Relaxed structures: Mn2As

In Mn2As, the spins of the Mn atoms were started parallel, alternating in sign from one plane of Mn to the next, or absent. The atoms, the lattice and the sizes of the moments relaxed in each state.

Mn2As (P4/nmm), spins ferromagnetic, relaxed in PBEsol (GPAW):
{"group": "P4/nmm", "origin": 2, "cell": {"a": 3.555, "c": 6.25}, "sites": [["As", "2c", 0.25, 0.25, 0.2633], ["Mn", "2a", 0.25, 0.75, 0], ["Mn", "2c", 0.25, 0.25, 0.6471]]}

Mn2As (P4/nmm), spins alternating (110) planes, relaxed in PBEsol (GPAW):
{"group": "P4/nmm", "origin": 2, "cell": {"a": 3.625, "c": 6.0}, "sites": [["As", "2c", 0.25, 0.25, 0.7239], ["Mn", "2a", 0.25, 0.75, 0], ["Mn", "2c", 0.25, 0.25, 0.315]]}

Mn2As (P4/nmm), no spin, relaxed in PBEsol (GPAW):
{"group": "P4/nmm", "origin": 2, "cell": {"a": 3.534, "c": 5.803}, "sites": [["As", "2c", 0.25, 0.25, 0.2826], ["Mn", "2a", 0.25, 0.75, 0], ["Mn", "2c", 0.25, 0.25, 0.6853]]}
